Relaxed structures from a DFT study of Li on Zr's site in ZrO2 (P21/c)

They can include metastable forms and reference structures, such as a clean host or a free molecule. Learned potentials proposed many of the starting structures, and made any amorphous part.

A periodic cell (LiO96Zr47, charge +1), relaxed in r2SCAN:
144
Lattice="-4.2916 10.4506 -5.2504 -4.2916 -10.4506 -5.2504 -6.8758 0 10.5295" pbc="T T T"
Li -8.453 0.099 -9.129
O -8.882 -1.399 -7.754
O -6.783 0.985 -7.258
O -6.94 -4.352 -7.065
Zr -10.353 -0.213 -6.801
Zr -8.145 -2.81 -6.403
Zr -8.228 2.443 -6.378
O -6.391 -1.656 -6.18
O -6.42 3.495 -6.085
O -4.59 -9.121 -5.427
O -4.548 -3.949 -5.396
O -4.518 6.468 -5.36
O -9.714 1.272 -5.33
O -4.502 1.266 -5.35
O -9.214 -1.261 -5.143
O -7.285 1.591 -4.636
O -7.359 -3.458 -4.471
O -7.376 6.931 -4.451
Zr -10.783 -2.381 -4.158
Zr -5.64 -2.399 -4.17
Zr -5.658 2.829 -4.176
Zr -5.644 8.063 -4.158
Zr -5.616 -7.659 -4.144
Zr -8.535 -4.998 -3.757
Zr -3.395 -5.009 -3.739
Zr -8.549 0.209 -3.748
Zr -3.37 0.227 -3.696
Zr -8.565 5.445 -3.722
Zr -3.405 5.437 -3.726
O -6.817 -6.095 -3.458
O -6.823 -0.896 -3.455
O -11.993 -0.896 -3.385
O -6.87 4.284 -3.429
O -4.979 -3.865 -2.765
O -4.979 1.351 -2.753
O -4.983 6.534 -2.759
O -10.116 -3.876 -2.746
O -10.122 1.336 -2.726
O -5.051 -9.039 -2.65
O -4.486 -6.522 -2.526
O -9.644 -1.335 -2.517
O -4.498 -1.337 -2.534
O -9.658 3.868 -2.496
O -4.493 3.888 -2.53
O -7.764 0.916 -1.866
O -7.79 -4.336 -1.837
O -2.642 -4.338 -1.833
O -12.954 0.897 -1.779
O -2.655 0.878 -1.814
O -7.798 6.104 -1.821
Zr -6.086 -5.438 -1.545
Zr -11.224 -0.198 -1.509
Zr -6.051 -0.211 -1.542
Zr -6.064 5.01 -1.533
Zr -8.946 -2.81 -1.133
Zr -3.842 -2.83 -1.107
Zr -8.962 2.393 -1.107
Zr -3.831 2.403 -1.107
Zr -8.984 7.62 -1.1
O -7.263 -6.949 -0.799
O -7.254 -1.725 -0.821
O -2.174 -1.713 -0.822
O -7.254 3.495 -0.8
O -2.107 3.496 -0.834
O -7.278 8.732 -0.797
O -12.456 -1.627 -0.654
O -12.433 3.436 -0.691
O -5.428 -3.972 -0.115
O -10.56 -3.946 -0.116
O -10.545 1.278 -0.092
O -5.414 1.276 -0.123
O -10.562 6.494 -0.094
O -5.404 6.506 -0.133
O -10.07 -6.476 0.119
O -4.921 -6.52 0.104
O -10.05 -1.276 0.1
O -4.945 -1.271 0.11
O -10.039 3.981 0.138
O -4.926 3.968 0.102
O -8.234 -8.72 0.822
O -8.237 -3.507 0.809
O -8.226 1.731 0.822
O -3.09 1.749 0.811
O -8.223 6.975 0.819
O -13.406 -3.368 0.936
Zr -11.555 -2.561 1.007
O -13.287 1.663 1.026
Zr -6.508 -7.645 1.113
Zr -6.498 -2.407 1.107
Zr -6.487 2.839 1.1
Zr -11.526 2.897 1.168
Zr -9.371 -5.048 1.546
Zr -9.4 0.223 1.513
Zr -4.27 0.224 1.514
Zr -9.398 5.501 1.566
O -7.722 -0.908 1.823
O -2.556 -0.862 1.793
O -12.81 4.355 1.838
O -7.689 4.361 1.826
O -7.693 -6.144 1.875
O -13.521 0.537 1.866
O -10.939 -3.925 2.517
O -5.854 -3.9 2.523
O -5.867 1.34 2.507
O -10.972 1.36 2.545
O -10.992 6.594 2.543
O -10.776 -1.34 2.638
O -5.377 -1.355 2.736
O -5.346 3.88 2.726
O -10.508 -6.609 2.765
O -10.468 3.91 2.777
O -3.539 0.867 3.439
O -8.654 -4.382 3.477
O -8.697 0.83 3.462
O -8.635 6.156 3.491
Zr -6.929 -0.222 3.734
Zr -6.926 5.004 3.701
Zr -12.101 -5.457 3.75
Zr -6.935 -5.477 3.776
Zr -12.098 5.011 3.758
Zr -11.979 -0.174 3.853
Zr -4.69 2.387 4.142
Zr -9.914 -8.085 4.161
Zr -9.84 -2.86 4.159
Zr -9.806 2.412 4.182
Zr -9.895 7.691 4.21
O -8.147 -1.739 4.429
O -8.088 3.477 4.431
O -6.269 1.272 5.137
O -11.039 9.127 5.317
O -10.924 -6.498 5.394
O -10.914 -1.263 5.365
O -5.809 -1.268 5.367
O -10.952 3.933 5.389
O -9.098 -3.488 6.052
O -9.073 1.753 6.091
Zr -7.363 -2.392 6.366
Zr -7.34 2.83 6.363
Zr -5.126 0.212 6.786
O -8.518 4.386 7.047
O -8.543 -0.883 7.086
O -6.693 1.33 7.757
O -6.203 -1.332 7.993
Zr -7.784 -0.225 9.025

A periodic cell (LiO96Zr47, charge -2, atomic moments summing to 0.8 μB), relaxed in r2SCAN:
144
Lattice="-4.2916 10.4506 -5.2504 -4.2916 -10.4506 -5.2504 -6.8758 0 10.5295" pbc="T T T"
Li -7.546 0.077 -8.888
O -8.845 -1.429 -7.728
O -6.922 -4.355 -7.073
O -6.909 0.915 -6.995
Zr -10.291 -0.204 -6.812
Zr -8.125 -2.833 -6.373
Zr -8.116 2.351 -6.379
O -6.381 -1.763 -6.073
O -6.383 3.509 -6.047
O -4.611 -9.078 -5.485
O -4.532 -3.973 -5.366
O -4.515 1.266 -5.364
O -4.538 6.459 -5.369
O -9.688 1.255 -5.309
O -9.187 -1.268 -5.121
O -7.356 -3.493 -4.419
O -7.371 1.755 -4.395
O -7.341 6.957 -4.438
Zr -10.76 -2.385 -4.152
Zr -5.626 -2.394 -4.156
Zr -5.626 2.814 -4.156
Zr -5.575 8.105 -4.152
Zr -5.571 -7.704 -4.132
Zr -8.511 -5.026 -3.722
Zr -3.399 -5.014 -3.735
Zr -8.543 0.217 -3.715
Zr -3.387 0.203 -3.736
Zr -8.523 5.447 -3.731
Zr -3.387 5.439 -3.743
O -6.79 -6.119 -3.434
O -11.942 -0.853 -3.426
O -6.804 -0.87 -3.445
O -6.805 4.346 -3.434
O -4.962 6.522 -2.756
O -10.1 -3.888 -2.74
O -4.957 -3.889 -2.745
O -10.119 1.34 -2.703
O -4.971 1.324 -2.743
O -5.103 -9.041 -2.639
O -4.44 -6.554 -2.516
O -9.629 -1.353 -2.5
O -4.484 -1.355 -2.513
O -9.634 3.871 -2.496
O -4.477 3.857 -2.518
O -7.783 -4.381 -1.789
O -2.609 -4.34 -1.834
O -7.796 0.846 -1.777
O -2.639 0.873 -1.824
O -7.785 6.082 -1.792
O -12.945 0.859 -1.732
Zr -6.04 -5.468 -1.529
Zr -11.204 -0.232 -1.494
Zr -6.048 -0.228 -1.52
Zr -6.04 5.001 -1.529
Zr -8.968 -2.847 -1.098
Zr -3.8 -2.834 -1.093
Zr -8.963 2.387 -1.088
Zr -3.801 2.383 -1.101
Zr -8.948 7.622 -1.092
O -7.232 -6.985 -0.805
O -12.364 -1.78 -0.829
O -7.229 -1.767 -0.827
O -2.142 -1.689 -0.803
O -7.23 3.463 -0.824
O -2.11 3.512 -0.816
O -7.235 8.707 -0.802
O -10.521 -3.98 -0.112
O -5.389 -3.958 -0.116
O -10.558 1.267 -0.083
O -5.398 1.264 -0.114
O -10.533 6.488 -0.101
O -5.392 6.491 -0.118
O -10.059 -6.503 0.132
O -4.919 -6.487 0.123
O -10.046 -1.269 0.117
O -4.92 -1.27 0.118
O -10.041 3.962 0.132
O -4.914 3.957 0.117
O -13.375 -3.492 0.837
O -8.217 -3.481 0.835
O -3.078 1.742 0.824
O -8.229 1.752 0.841
O -8.212 6.983 0.841
O -8.224 -8.696 0.859
O -13.348 1.676 0.852
Zr -6.474 -7.625 1.117
Zr -11.654 -2.367 1.132
Zr -6.477 -2.407 1.103
Zr -6.481 2.825 1.107
Zr -11.569 2.854 1.123
Zr -9.405 -5.004 1.537
Zr -4.245 0.213 1.533
Zr -9.403 0.197 1.552
Zr -9.385 5.467 1.554
O -7.666 -6.091 1.817
O -12.719 -0.866 1.819
O -7.647 -0.862 1.799
O -2.54 -0.874 1.808
O -12.85 4.27 1.836
O -7.654 4.365 1.801
O -10.976 -3.882 2.532
O -5.814 -3.889 2.514
O -5.834 1.34 2.512
O -10.946 1.367 2.536
O -10.98 6.577 2.533
O -5.342 -1.36 2.745
O -5.337 3.867 2.748
O -10.471 9.116 2.727
O -10.499 -6.576 2.754
O -10.415 -1.349 2.765
O -10.483 3.893 2.756
O -8.646 -4.356 3.456
O -3.533 0.836 3.472
O -8.632 0.86 3.463
O -8.65 6.079 3.463
Zr -6.921 -5.448 3.737
Zr -12.149 -0.211 3.686
Zr -6.905 -0.226 3.733
Zr -6.916 5.008 3.735
Zr -12.084 -5.457 3.755
Zr -12.069 4.99 3.763
Zr -9.877 -8.069 4.15
Zr -9.84 -2.826 4.165
Zr -9.832 2.374 4.175
Zr -4.668 2.381 4.157
Zr -9.859 7.658 4.191
O -8.084 -1.753 4.445
O -8.088 3.469 4.438
O -8.093 -6.969 4.465
O -6.241 1.256 5.138
O -10.966 9.117 5.303
O -10.894 -6.506 5.39
O -10.925 -1.288 5.391
O -5.761 -1.269 5.372
O -10.907 3.939 5.384
O -9.062 -3.512 6.082
O -9.058 1.718 6.079
Zr -7.346 -2.393 6.369
Zr -7.34 2.827 6.357
Zr -5.102 0.205 6.78
O -8.529 -0.888 7.087
O -8.526 4.34 7.074
O -6.658 1.337 7.742
Zr -7.747 -0.211 9.036

A periodic cell (LiO96Zr47, atomic moments summing to 0.9 μB), relaxed in r2SCAN:
144
Lattice="-4.2916 10.4506 -5.2504 -4.2916 -10.4506 -5.2504 -6.8758 0 10.5295" pbc="T T T"
Li -7.694 -0.264 -9.043
O -8.837 -1.402 -7.735
O -6.646 1.336 -7.478
O -6.918 -4.319 -7.08
Zr -10.323 -0.211 -6.797
Zr -8.133 -2.814 -6.373
Zr -8.257 2.462 -6.324
O -6.438 3.518 -6.058
O -6.435 -1.605 -6.042
O -4.455 -9.108 -5.419
O -4.537 -3.957 -5.367
O -4.517 1.24 -5.408
O -4.541 6.451 -5.365
O -9.725 1.272 -5.28
O -9.204 -1.262 -5.121
O -7.267 1.545 -4.668
O -7.335 -3.496 -4.462
O -7.345 6.928 -4.444
Zr -5.635 -2.377 -4.15
Zr -5.632 2.79 -4.188
Zr -5.547 -7.698 -4.122
Zr -10.773 -2.376 -4.142
Zr -5.606 8.084 -4.146
Zr -8.515 -5.008 -3.74
Zr -3.396 -5 -3.729
Zr -8.547 0.21 -3.719
Zr -3.371 0.203 -3.725
Zr -8.536 5.447 -3.708
Zr -3.404 5.433 -3.743
O -6.801 -6.128 -3.437
O -11.962 -0.853 -3.408
O -6.845 -0.924 -3.386
O -6.862 4.245 -3.42
O -4.952 1.328 -2.766
O -4.972 6.528 -2.755
O -10.106 -3.878 -2.743
O -4.964 -3.863 -2.741
O -10.115 1.34 -2.694
O -5.032 -9.035 -2.576
O -4.474 -6.512 -2.512
O -9.642 -1.334 -2.49
O -4.486 -1.335 -2.514
O -9.66 3.874 -2.479
O -4.481 3.864 -2.523
O -7.732 0.95 -1.874
O -7.782 -4.327 -1.821
O -2.621 -4.334 -1.829
O -2.611 0.884 -1.823
O -7.771 6.097 -1.818
O -12.979 0.877 -1.715
Zr -6.085 -5.428 -1.54
Zr -11.233 -0.21 -1.488
Zr -6.044 -0.224 -1.519
Zr -6.038 4.992 -1.531
Zr -8.983 -2.818 -1.091
Zr -3.814 -2.831 -1.09
Zr -8.954 2.391 -1.095
Zr -3.786 2.39 -1.106
Zr -8.958 7.612 -1.09
O -7.253 -6.945 -0.773
O -12.393 -1.751 -0.798
O -7.266 -1.706 -0.778
O -2.152 -1.687 -0.793
O -7.25 3.508 -0.785
O -2.07 3.494 -0.808
O -7.252 8.719 -0.788
O -12.443 3.379 -0.649
O -10.532 -3.954 -0.112
O -5.4 -3.966 -0.105
O -10.557 1.288 -0.077
O -5.371 1.277 -0.12
O -10.541 6.479 -0.092
O -5.389 6.497 -0.123
O -10.066 -6.484 0.128
O -4.926 -6.509 0.128
O -10.07 -1.258 0.137
O -4.922 -1.273 0.123
O -10.051 3.962 0.149
O -4.901 3.958 0.11
O -13.384 -3.493 0.837
O -8.207 -3.504 0.832
O -8.194 1.719 0.805
O -3.023 1.713 0.811
O -8.21 6.976 0.834
O -8.242 -8.702 0.858
Zr -6.524 -7.632 1.146
Zr -11.681 -2.368 1.13
Zr -6.474 -2.407 1.116
Zr -6.467 2.84 1.107
Zr -11.505 2.868 1.182
Zr -9.416 -4.99 1.529
Zr -9.357 0.203 1.529
Zr -4.24 0.222 1.529
Zr -9.373 5.479 1.563
O -7.651 -0.889 1.832
O -2.549 -0.89 1.832
O -13.524 1.836 1.794
O -12.804 4.333 1.843
O -7.666 4.347 1.823
O -7.722 -6.141 1.895
O -12.76 -0.872 1.889
O -10.969 -3.874 2.53
O -5.841 -3.915 2.537
O -10.899 1.347 2.523
O -5.826 1.34 2.508
O -10.974 6.577 2.541
O -10.525 -6.564 2.736
O -5.331 3.881 2.744
O -10.481 9.119 2.745
O -5.335 -1.366 2.751
O -10.426 -1.35 2.785
O -10.471 3.888 2.767
O -8.662 -4.401 3.488
O -8.617 0.863 3.459
O -3.514 0.872 3.458
O -8.639 6.098 3.461
Zr -11.977 -0.287 3.692
Zr -6.894 -0.23 3.744
Zr -6.905 5.021 3.733
Zr -6.945 -5.477 3.776
Zr -12.104 -5.428 3.758
Zr -12.086 5.004 3.763
Zr -9.931 -8.016 4.07
Zr -9.811 -2.856 4.186
Zr -9.808 2.373 4.173
Zr -4.68 2.391 4.155
Zr -9.862 7.64 4.19
O -8.096 3.488 4.445
O -8.084 -1.757 4.457
O -6.248 1.266 5.137
O -10.986 9.093 5.314
O -10.886 -6.498 5.389
O -10.91 -1.299 5.383
O -5.764 -1.272 5.383
O -10.95 3.915 5.383
O -9.064 -3.504 6.09
O -9.074 1.726 6.075
Zr -7.359 2.84 6.342
Zr -7.339 -2.392 6.381
Zr -5.117 0.206 6.793
O -8.528 -0.893 7.106
O -8.545 4.348 7.079
O -6.692 1.347 7.737
Zr -7.744 -0.221 9.048

A periodic cell (LiO96Zr47, charge -3), relaxed in r2SCAN:
144
Lattice="-4.2916 10.4506 -5.2504 -4.2916 -10.4506 -5.2504 -6.8758 0 10.5295" pbc="T T T"
O -8.86 -1.448 -7.717
O -6.925 -4.367 -7.066
O -6.927 0.876 -6.917
Zr -10.282 -0.208 -6.813
Zr -8.122 -2.841 -6.369
Zr -8.117 2.34 -6.384
O -6.378 -1.786 -6.068
O -6.373 3.49 -6.068
O -4.647 -9.097 -5.474
O -4.533 -3.961 -5.366
O -4.516 1.271 -5.361
O -4.535 6.47 -5.37
O -9.689 1.248 -5.307
O -9.19 -1.275 -5.115
O -7.36 -3.494 -4.411
O -7.388 1.777 -4.373
O -7.346 6.97 -4.427
Zr -10.767 -2.396 -4.152
Zr -5.625 -2.397 -4.156
Zr -5.63 2.813 -4.159
Zr -5.567 8.106 -4.151
Zr -5.56 -7.706 -4.132
Zr -8.511 -5.03 -3.718
Zr -3.39 -5.01 -3.733
Zr -8.546 0.221 -3.713
Zr -3.389 0.208 -3.737
Zr -3.383 5.435 -3.738
Zr -8.523 5.451 -3.733
O -6.791 -6.122 -3.433
O -11.944 -0.876 -3.435
O -6.805 -0.866 -3.446
O -6.8 4.357 -3.444
O -4.962 6.517 -2.759
O -10.104 -3.894 -2.737
O -4.963 -3.882 -2.74
O -10.121 1.344 -2.707
O -4.977 1.327 -2.742
O -5.123 -9.029 -2.621
O -4.434 -6.552 -2.519
O -9.63 -1.357 -2.496
O -4.486 -1.352 -2.51
O -9.626 3.875 -2.501
O -4.482 3.852 -2.514
O -7.78 -4.377 -1.79
O -2.628 -4.344 -1.81
O -12.931 0.846 -1.798
O -7.802 0.847 -1.774
O -2.656 0.857 -1.814
O -7.785 6.081 -1.795
Zr -6.034 -5.469 -1.533
Zr -11.209 -0.236 -1.5
Zr -6.056 -0.225 -1.52
Zr -6.043 4.996 -1.53
Zr -8.974 -2.852 -1.091
Zr -3.803 -2.83 -1.09
Zr -8.982 2.39 -1.077
Zr -3.802 2.383 -1.096
Zr -8.95 7.619 -1.086
O -7.232 -6.98 -0.81
O -12.37 -1.774 -0.819
O -7.235 -1.764 -0.821
O -2.127 -1.705 -0.81
O -7.236 3.468 -0.818
O -2.114 3.503 -0.816
O -7.237 8.702 -0.804
O -10.523 -3.989 -0.107
O -5.391 -3.959 -0.114
O -10.544 1.251 -0.092
O -5.402 1.262 -0.113
O -10.542 6.491 -0.098
O -5.392 6.481 -0.117
O -10.058 -6.511 0.137
O -4.918 -6.487 0.119
O -10.049 -1.28 0.125
O -4.924 -1.269 0.121
O -10.055 3.952 0.127
O -4.917 3.953 0.119
O -8.212 -8.703 0.837
O -13.37 -3.502 0.836
O -8.218 -3.489 0.836
O -8.22 1.739 0.839
O -3.087 1.749 0.833
O -13.379 1.785 0.818
O -8.215 6.955 0.836
Zr -6.47 -7.621 1.113
Zr -11.649 -2.372 1.143
Zr -6.485 -2.404 1.108
Zr -11.712 2.789 1.105
Zr -6.486 2.824 1.108
Li -14.312 0.07 1.39
Zr -4.242 0.215 1.535
Zr -9.416 5.432 1.55
Zr -9.409 -5.019 1.55
Zr -9.415 0.205 1.55
O -7.658 -6.089 1.811
O -12.732 -0.898 1.84
O -7.654 -0.866 1.806
O -2.536 -0.871 1.801
O -7.668 4.349 1.813
O -12.804 4.389 1.818
O -10.978 -3.89 2.538
O -5.812 -3.885 2.516
O -10.963 1.342 2.537
O -5.833 1.341 2.514
O -10.976 6.581 2.534
O -5.345 -1.358 2.747
O -10.475 9.109 2.73
O -10.494 -6.583 2.766
O -10.413 -1.358 2.764
O -10.493 3.881 2.775
O -5.341 3.868 2.751
O -8.643 -4.352 3.463
O -3.533 0.829 3.471
O -8.633 0.869 3.46
O -8.653 6.077 3.464
Zr -6.909 -5.451 3.745
Zr -12.161 -0.217 3.69
Zr -6.909 -0.225 3.734
Zr -6.925 5 3.742
Zr -12.07 -5.469 3.762
Zr -12.068 4.995 3.754
Zr -9.835 -8.111 4.233
Zr -9.841 -2.824 4.167
Zr -9.841 2.381 4.171
Zr -4.666 2.376 4.156
Zr -9.855 7.647 4.187
O -8.087 -6.962 4.422
O -8.086 -1.746 4.447
O -8.091 3.469 4.452
O -6.243 1.258 5.141
O -10.949 9.134 5.314
O -10.921 -6.482 5.39
O -10.934 -1.275 5.389
O -5.762 -1.273 5.371
O -10.912 3.945 5.394
O -9.081 -3.472 6.093
O -9.065 1.726 6.092
Zr -7.345 -2.388 6.373
Zr -7.333 2.818 6.38
Zr -5.099 0.214 6.784
O -8.527 -0.876 7.081
O -8.525 4.334 7.081
O -6.665 1.32 7.753
Zr -7.749 -0.209 9.034

A periodic cell (LiO48Zr23, charge -1), relaxed in r2SCAN:
72
Lattice="6.0144 -5.2253 -5.2696 6.0144 5.2253 -5.2696 3.4302 0 10.5104" pbc="T T T"
O 8.452 0.799 -7.009
Zr 10.255 -0.232 -6.818
Zr 7.31 2.436 -6.361
O 9.017 -1.841 -5.982
O 10.875 1.282 -5.32
O 6.286 -1.311 -5.152
O 11.408 -1.252 -5.154
O 6.201 3.892 -5.237
O 8.061 1.87 -4.351
Zr 9.909 -2.401 -4.153
Zr 9.875 2.806 -4.247
Zr 6.919 0.195 -3.754
Zr 12.083 0.232 -3.722
O 8.64 -0.934 -3.463
O 5.349 1.297 -2.776
O 10.481 1.344 -2.753
O 5.164 -3.842 -2.638
O 5.86 -1.348 -2.554
O 10.994 -1.315 -2.525
O 5.722 3.797 -2.483
O 7.663 0.831 -1.825
O 2.52 0.86 -1.838
O 12.822 0.887 -1.817
O 7.598 -4.399 -1.646
Zr 4.257 -0.217 -1.554
Zr 9.398 -0.229 -1.537
Zr 14.593 -0.205 -1.524
Zr 6.501 2.393 -1.153
Zr 6.455 -2.863 -1.145
O 3.09 -1.785 -0.854
O 8.229 -1.769 -0.852
O 8.264 3.457 -0.946
O 4.956 1.274 -0.136
O 10.049 1.276 -0.135
O 5.414 -1.256 0.069
O 10.532 -1.251 0.109
O 12.368 1.732 0.798
O 7.24 1.774 0.804
O 7.181 -3.418 0.86
O 2.432 1.194 1.004
Zr 8.942 -2.395 1.069
Zr 8.979 2.847 1.056
O 2.834 -0.164 1.519
Zr 6.053 0.232 1.505
Zr 11.195 0.23 1.529
Li 0.802 0.123 1.643
O 12.877 -0.912 1.836
O 7.781 -0.845 1.784
O 7.806 4.371 1.784
O 9.646 -3.901 2.448
O 9.613 1.363 2.49
O 4.57 1.412 2.555
O 10.077 -1.385 2.726
O 4.826 -1.348 2.665
O 10.136 3.885 2.694
O 6.827 0.875 3.436
Zr 8.527 -0.233 3.734
Zr 3.322 -0.086 3.708
Zr 10.721 -2.865 4.074
Zr 5.591 -2.817 4.136
Zr 5.655 2.416 4.171
O 7.324 -1.729 4.421
O 7.31 3.552 4.45
O 9.205 -3.88 5.055
O 9.216 1.225 5.136
O 4.049 1.289 5.133
O 4.537 -1.25 5.338
O 6.407 1.729 6.051
Zr 8.151 2.869 6.349
Zr 8.148 -2.474 6.364
Zr 5.231 0.2 6.748
O 6.95 -0.898 7.051

A periodic cell (LiO48Zr23, charge -1), relaxed in r2SCAN:
72
Lattice="6.0144 -5.2253 -5.2696 6.0144 5.2253 -5.2696 3.4302 0 10.5104" pbc="T T T"
O 8.468 0.799 -7.036
Zr 10.291 -0.18 -6.824
Zr 7.352 2.418 -6.353
O 9.072 -1.827 -5.953
O 10.971 1.239 -5.335
O 6.284 -1.229 -5.193
O 6.205 3.916 -5.247
O 11.469 -1.246 -5.126
O 6.941 -3.737 -4.63
O 8.127 1.731 -4.448
Zr 9.856 2.867 -4.158
Zr 4.757 -2.395 -4.094
Zr 10.028 -2.298 -4.146
Zr 6.94 0.214 -3.769
Zr 12.122 0.285 -3.719
O 8.656 -0.972 -3.437
O 5.374 1.304 -2.771
O 10.538 1.363 -2.731
O 5.104 -3.803 -2.603
O 5.883 -1.326 -2.533
O 11.032 -1.3 -2.521
O 5.741 3.809 -2.467
O 7.724 -4.257 -1.854
O 7.719 0.892 -1.856
O 2.538 0.889 -1.806
O 12.921 0.934 -1.832
Zr 4.264 -0.225 -1.535
Zr 9.419 -0.214 -1.531
Zr 6.488 -2.884 -1.163
Zr 6.502 2.374 -1.146
O 3.097 -1.766 -0.844
O 8.219 -1.694 -0.816
O 8.205 3.503 -0.835
O 4.893 1.3 -0.124
O 10.081 1.285 -0.129
O 5.407 -1.243 0.093
O 10.56 -1.245 0.091
O 7.28 -3.481 0.787
O 7.249 1.727 0.784
O 12.421 1.747 0.816
Zr 8.982 -2.375 1.051
Zr 8.992 2.828 1.057
Zr 6.067 0.204 1.513
Zr 11.227 0.248 1.514
O 2.75 -0.871 1.8
O 7.792 -0.873 1.811
O 12.891 -0.916 1.835
Li 0.981 -0.167 1.76
O 7.792 4.314 1.824
O 9.674 -3.884 2.44
O 4.498 1.395 2.479
O 9.629 1.366 2.491
O 5.053 -1.324 2.749
O 10.102 -1.324 2.692
O 10.157 3.877 2.683
O 6.825 0.903 3.425
Zr 3.33 -0.198 3.651
Zr 8.545 -0.199 3.73
Zr 8.58 4.92 3.691
Zr 10.794 -2.773 4.006
Zr 5.666 -2.798 4.168
Zr 5.637 2.39 4.167
O 7.369 -1.694 4.472
O 7.3 3.542 4.458
O 9.143 -3.816 5.008
O 4.078 1.285 5.115
O 9.205 1.276 5.133
O 4.538 -1.262 5.353
O 6.416 1.729 6.057
Zr 8.162 2.876 6.351
Zr 5.225 0.214 6.74
O 6.956 -0.879 7.074

A periodic cell (LiO96Zr47, atomic moments summing to 0.9 μB), relaxed in r2SCAN:
144
Lattice="-4.2916 10.4506 -5.2504 -4.2916 -10.4506 -5.2504 -6.8758 0 10.5295" pbc="T T T"
Li -8.197 0.07 -8.976
O -8.862 -1.412 -7.751
O -6.941 -4.388 -7.046
O -6.946 0.853 -6.918
Zr -10.318 -0.205 -6.804
Zr -8.119 -2.811 -6.391
Zr -8.134 2.366 -6.368
O -6.345 -1.758 -6.181
O -6.378 3.49 -6.053
O -4.539 -9.114 -5.432
O -4.537 -3.966 -5.385
O -4.51 6.467 -5.355
O -9.698 1.262 -5.324
O -4.527 1.277 -5.333
O -9.189 -1.263 -5.14
O -7.355 -3.456 -4.439
O -7.386 1.781 -4.384
O -7.368 6.947 -4.446
Zr -10.758 -2.38 -4.16
Zr -5.624 -2.394 -4.18
Zr -5.626 8.075 -4.152
Zr -5.583 -7.685 -4.134
Zr -5.647 2.846 -4.133
Zr -8.51 -5.009 -3.74
Zr -3.389 -5.022 -3.733
Zr -8.536 0.221 -3.732
Zr -3.376 0.214 -3.707
Zr -8.55 5.447 -3.721
Zr -3.391 5.445 -3.72
O -6.789 -6.106 -3.455
O -6.787 -0.85 -3.483
O -11.967 -0.885 -3.4
O -6.817 4.364 -3.426
O -4.959 -3.878 -2.762
O -5.071 -9.061 -2.666
O -10.101 -3.88 -2.734
O -10.116 1.339 -2.714
O -4.965 1.348 -2.732
O -4.967 6.537 -2.75
O -4.452 -6.558 -2.516
O -9.628 -1.342 -2.518
O -4.486 -1.346 -2.529
O -9.644 3.87 -2.486
O -4.475 3.885 -2.516
O -7.777 -4.365 -1.815
O -2.62 -4.346 -1.832
O -7.791 0.849 -1.787
O -12.934 0.892 -1.792
O -2.642 0.871 -1.808
O -7.796 6.101 -1.794
Zr -6.045 -5.461 -1.535
Zr -11.199 -0.202 -1.517
Zr -6.04 -0.212 -1.532
Zr -6.049 5.022 -1.52
Zr -8.931 -2.823 -1.13
Zr -3.825 -2.834 -1.104
Zr -8.945 2.386 -1.1
Zr -3.812 2.397 -1.097
Zr -8.969 7.629 -1.094
O -7.247 -6.959 -0.798
O -7.224 -1.756 -0.839
O -2.157 -1.712 -0.822
O -7.23 3.477 -0.812
O -2.079 3.478 -0.836
O -7.259 8.73 -0.795
O -12.419 -1.67 -0.708
O -12.416 3.451 -0.695
O -5.414 -3.96 -0.115
O -10.551 -3.943 -0.101
O -10.533 1.279 -0.084
O -5.405 1.273 -0.112
O -10.55 6.498 -0.091
O -5.391 6.504 -0.117
O -10.062 -6.473 0.121
O -4.921 -6.492 0.122
O -10.031 -1.272 0.092
O -4.932 -1.268 0.113
O -10.022 3.989 0.142
O -4.911 3.965 0.113
O -8.22 -8.711 0.827
O -8.228 -3.497 0.816
O -3.077 1.745 0.818
O -8.214 6.991 0.835
O -13.144 1.486 0.883
O -8.234 1.755 0.851
O -13.405 -3.343 0.954
Zr -11.55 -2.527 1.019
Zr -6.474 -7.636 1.109
Zr -6.486 -2.406 1.104
Zr -6.48 2.836 1.108
Zr -11.493 2.912 1.159
O -13.137 0.229 1.36
Zr -9.414 0.221 1.534
Zr -4.255 0.221 1.525
Zr -9.366 -5.036 1.553
Zr -9.382 5.511 1.574
O -7.715 -0.896 1.812
O -2.555 -0.875 1.803
O -7.668 4.377 1.822
O -7.681 -6.135 1.87
O -12.828 4.285 1.856
O -10.939 -3.911 2.522
O -5.844 -3.895 2.524
O -5.857 1.339 2.511
O -10.988 6.596 2.543
O -10.791 -1.316 2.625
O -10.97 1.401 2.568
O -5.374 -1.354 2.738
O -5.337 3.876 2.735
O -10.483 9.123 2.745
O -10.496 -6.601 2.756
O -10.451 3.928 2.779
O -8.651 -4.362 3.476
O -8.69 0.833 3.468
O -3.532 0.856 3.45
O -8.634 6.144 3.504
Zr -6.928 -0.22 3.732
Zr -6.915 5.005 3.712
Zr -12.089 -5.461 3.755
Zr -6.93 -5.461 3.767
Zr -12.122 -0.089 3.813
Zr -12.078 5.002 3.772
Zr -9.893 -8.081 4.132
Zr -4.673 2.384 4.148
Zr -9.87 -2.825 4.161
Zr -9.817 2.408 4.193
Zr -9.889 7.695 4.211
O -8.148 -1.737 4.427
O -8.08 3.468 4.426
O -6.258 1.272 5.136
O -11.025 9.124 5.319
O -10.891 -6.513 5.393
O -10.92 -1.255 5.365
O -5.805 -1.266 5.366
O -10.916 3.947 5.398
O -9.091 -3.496 6.055
O -9.071 1.749 6.094
Zr -7.365 -2.391 6.365
Zr -7.336 2.831 6.356
Zr -5.107 0.213 6.779
O -8.501 4.393 7.042
O -8.532 -0.879 7.086
O -6.678 1.334 7.749
Zr -7.767 -0.218 9.038
